Relaxed structures: Nb4Ga2BC

The B and C atoms of Nb4Ga2BC were arranged in different patterns on the sites that they share. All patterns used one cell of 24 atoms with 6 of these sites, and the atoms and the lattice relaxed.

Nb4Ga2BC (P312), relaxed in PBEsol (GPAW):
{"group": "P312", "cell": {"a": 5.438, "c": 13.549}, "sites": [["B", "1a", 0, 0, 0], ["B", "1b", 0, 0, 0.5], ["B", "1c", "1/3", "2/3", 0], ["C", "1d", "1/3", "2/3", 0.5], ["C", "1e", "2/3", "1/3", 0], ["C", "1f", "2/3", "1/3", 0.5], ["Ga", "6l", 0.0027, 0.3302, 0.2507], ["Nb", "6l", 0.3394, 0.0001, 0.5901], ["Nb", "6l", 0.3399, 0.0064, 0.9082]]}

Nb4Ga2BC (P-3m1), relaxed in r2SCAN (VASP):
{"group": "P-3m1", "cell": {"a": 3.172, "c": 13.568}, "sites": [["B", "1a", 0, 0, 0], ["C", "1b", 0, 0, 0.5], ["Ga", "2d", "1/3", "2/3", 0.7478], ["Nb", "2d", "1/3", "2/3", 0.0935], ["Nb", "2d", "1/3", "2/3", 0.4112]]}

Nb4Ga2BC (P-3m1), relaxed in PBEsol (GPAW):
{"group": "P-3m1", "cell": {"a": 3.146, "c": 13.514}, "sites": [["B", "1a", 0, 0, 0], ["C", "1b", 0, 0, 0.5], ["Ga", "2d", "1/3", "2/3", 0.2522], ["Nb", "2d", "1/3", "2/3", 0.5883], ["Nb", "2d", "1/3", "2/3", 0.9065]]}
